B6P5N (Cm)

This crystal was modelled from BN (F-43m) by replacing 83.3% of the N by P in an ordered pattern.

Structure relaxed by r2SCAN in the program VASP. Relaxed separately: PBEsol (VASP) and the machine-learned potential MACE-MPA-0.

Computing times, on virtual CPUs of a shared Intel Xeon server
Method | k-points | One run
r2SCAN (VASP) | 6×6×5 | not given
r2SCAN (GPAW) | 6×6×5 | 5.1 min on 8 CPUs
PBEsol (VASP) | 6×6×5 | not given
TPSS (Quantum ESPRESSO) | 6×6×5 | not given
MACE-MPA-0 | n/a | under 1 s on 1 CPU
One run is the wall time to compute the 12-atom cell from scratch, at fixed geometry with those k-points, plus any analysis of its bands, orbitals and charges, which differs between methods.

The formation energy's elemental references include orthorhombic P. The hardness isn't simulated, but is estimated as 0.151 times the shear modulus, by Teter's empirical rule. In tests on known covalent crystals, that was typically within 20% of the measured hardness, and at times 50% off. It leaves out the hardening of real samples by alloying, dopants and other defects.

Monoclinic, Cm (No. 8), with a = 5.377 Å, b = 9.321 Å, c = 5.372 Å, β = 109.2°
B 4b (0.167, 0.169, 0.005), 4b (0.152, 0.357, 0.511), 2a (0.651, 0, 0.954), 2a (0.211, 0, 0.516)
P 4b (0.040, 0.339, 0.123), 4b (0.043, 0.168, 0.628), 2a (0.042, 0, 0.124)
N 2a (0.543, 0, 0.622)

At 0 K, PBEsol finds no imaginary vibration at the zone centre.

Property | r2SCAN | PBEsol | MACE-MPA-0
Formation energy (eV/atom) | −0.427 | −0.403 | −0.338
Bulk modulus (GPa) | n/a | 187 | 153
Vickers hardness estimate (GPa) | n/a | 26.7 | 14.4
Shear modulus (GPa) | n/a | 177 | 95